Relaxed structures: PtSnV2Se8

Biaxial strain was applied to PtSnV2Se8 in the (0001) plane. Positive strain is tensile. The atoms and the rest of the lattice relaxed, so that the only stress is the imposed one.

PtSnV2Se8 (P3m1), -2% biaxial strain in the (0001) plane, spin-polarized, relaxed in rev-vdW-DF2 (VASP):
{"group": "P3m1", "cell": {"a": 3.574, "c": 23.508}, "sites": [["Pt", "1a", 0, 0, 0.7613], ["Se", "1b", "1/3", "2/3", 0.0601], ["Se", "1b", "1/3", "2/3", 0.3036], ["Se", "1b", "1/3", "2/3", 0.5722], ["Se", "1b", "1/3", "2/3", 0.8209], ["Se", "1c", "2/3", "1/3", 0.1786], ["Se", "1c", "2/3", "1/3", 0.4279], ["Se", "1c", "2/3", "1/3", 0.7008], ["Se", "1c", "2/3", "1/3", 0.9355], ["Sn", "1a", 0, 0, 0.4999], ["V", "1a", 0, 0, 0.2413], ["V", "1a", 0, 0, 0.9979]]}

PtSnV2Se8 (P3m1), -1% biaxial strain in the (0001) plane, spin-polarized, relaxed in rev-vdW-DF2 (VASP):
{"group": "P3m1", "cell": {"a": 3.611, "c": 23.255}, "sites": [["Pt", "1a", 0, 0, 0.7614], ["Se", "1b", "1/3", "2/3", 0.0595], ["Se", "1b", "1/3", "2/3", 0.3034], ["Se", "1b", "1/3", "2/3", 0.573], ["Se", "1b", "1/3", "2/3", 0.8208], ["Se", "1c", "2/3", "1/3", 0.1786], ["Se", "1c", "2/3", "1/3", 0.4281], ["Se", "1c", "2/3", "1/3", 0.7012], ["Se", "1c", "2/3", "1/3", 0.935], ["Sn", "1a", 0, 0, 0.5004], ["V", "1a", 0, 0, 0.2413], ["V", "1a", 0, 0, 0.9974]]}

PtSnV2Se8 (P3m1), +1% biaxial strain in the (0001) plane, spin-polarized, relaxed in rev-vdW-DF2 (VASP):
{"group": "P3m1", "cell": {"a": 3.684, "c": 22.752}, "sites": [["Pt", "1a", 0, 0, 0.7606], ["Se", "1b", "1/3", "2/3", 0.0581], ["Se", "1b", "1/3", "2/3", 0.3038], ["Se", "1b", "1/3", "2/3", 0.5749], ["Se", "1b", "1/3", "2/3", 0.8195], ["Se", "1c", "2/3", "1/3", 0.1792], ["Se", "1c", "2/3", "1/3", 0.4288], ["Se", "1c", "2/3", "1/3", 0.7012], ["Se", "1c", "2/3", "1/3", 0.9339], ["Sn", "1a", 0, 0, 0.5016], ["V", "1a", 0, 0, 0.242], ["V", "1a", 0, 0, 0.9963]]}

PtSnV2Se8 (P3m1), +2% biaxial strain in the (0001) plane, spin-polarized, relaxed in rev-vdW-DF2 (VASP):
{"group": "P3m1", "cell": {"a": 3.72, "c": 22.485}, "sites": [["Pt", "1a", 0, 0, 0.7596], ["Se", "1b", "1/3", "2/3", 0.0575], ["Se", "1b", "1/3", "2/3", 0.3041], ["Se", "1b", "1/3", "2/3", 0.5763], ["Se", "1b", "1/3", "2/3", 0.8184], ["Se", "1c", "2/3", "1/3", 0.1797], ["Se", "1c", "2/3", "1/3", 0.4294], ["Se", "1c", "2/3", "1/3", 0.7005], ["Se", "1c", "2/3", "1/3", 0.9334], ["Sn", "1a", 0, 0, 0.5026], ["V", "1a", 0, 0, 0.2425], ["V", "1a", 0, 0, 0.9958]]}

PtSnV2Se8 (P3m1), +2% biaxial strain in the (0001) plane, other dimensions held, spin-polarized, relaxed in rev-vdW-DF2 (VASP):
{"group": "P3m1", "cell": {"a": 3.72, "c": 23.004}, "sites": [["Pt", "1a", 0, 0, 0.7617], ["Se", "1b", "1/3", "2/3", 0.0564], ["Se", "1b", "1/3", "2/3", 0.3018], ["Se", "1b", "1/3", "2/3", 0.5739], ["Se", "1b", "1/3", "2/3", 0.8192], ["Se", "1c", "2/3", "1/3", 0.1796], ["Se", "1c", "2/3", "1/3", 0.4301], ["Se", "1c", "2/3", "1/3", 0.7036], ["Se", "1c", "2/3", "1/3", 0.9346], ["Sn", "1a", 0, 0, 0.5018], ["V", "1a", 0, 0, 0.2412], ["V", "1a", 0, 0, 0.9959]]}
